Li2AgTaSeS3 (Cm)

Li2AgTaSeS3 was built from Li2AgTaS4 (I-42m) by replacing 25% of the S by Se in an ordered pattern.

The geometry is from HSE06 (our DFT code, 420 eV cutoff) under symmetry constraints. Values from r2SCAN (our DFT code) and the machine-learned potential PET-MAD-S 1.6 follow a separate relaxation.

Computing times, on virtual CPUs of a shared Intel Xeon server
Method | k-points | One run
HSE06 (our DFT code) | 6×6×6 | 2.9 min on 4 CPUs
r2SCAN (our DFT code) | 6×6×6 | 3.2 min on 1 CPU
MS1 (VASP) | 6×6×6 | not given
LC-ωPBE (VASP) | 3×3×3 | not given
PET-MAD-S 1.6 | n/a | under 1 s on 1 CPU
One run is the wall time to compute the 8-atom cell from scratch, at fixed geometry with those k-points, plus any analysis of its bands, orbitals and charges, which differs between methods. Semilocal runs correct the energies, forces and stresses of LC-ωPBE (VASP) for a coarse k-mesh, and a single run's time leaves them out.

The formation energy's elemental references include the S8 molecule.

Monoclinic, Cm (No. 8), with a = 8.194 Å, b = 8.163 Å, c = 6.865 Å, β = 126.2°
Li 4b (0.005, 0.261, 0.510)
Se 2a (0.855, 0, 1/4)
S 4b (0.374, 0.226, 0.753), 2a (0.392, 0, 0.241)
Ag 2a (0.003, 0, 0.989)
Ta 2a (0.492, 0, 0.995)

Li has 3 S at 2.46 and 1 Se at 2.58 Å; Ta has 3 S at 2.28 and 1 Se at 2.40 Å; Ag has 3 S at 2.57 to 2.59 and 1 Se at 2.69 Å.

Property | Method and value
Band gap (eV) | HSE06 gives 2.37, r2SCAN gives 1.71
Formation energy (eV/atom) | HSE06 gives −1.025, r2SCAN gives −1.072, PET-MAD-S 1.6 gives −1.076
Volume per atom (Å³) | HSE06 gives 23.17, r2SCAN gives 22.96, PET-MAD-S 1.6 gives 22.97
Bulk modulus (GPa) | PET-MAD-S 1.6 gives 37
Harmonic-mean electron mass (m_e) | r2SCAN gives 0.562
Harmonic-mean hole mass (m_e) | r2SCAN gives 1.19

In HSE06 the gap is indirect. LC-ωPBE typically makes a semiconductor's gap 4.5 eV too wide. The hybrid LC-ωPBE in the program VASP disagrees on the band gap, giving 7.23 eV.

At 0 K, PBEsol in our DFT code finds no imaginary vibration at the zone centre.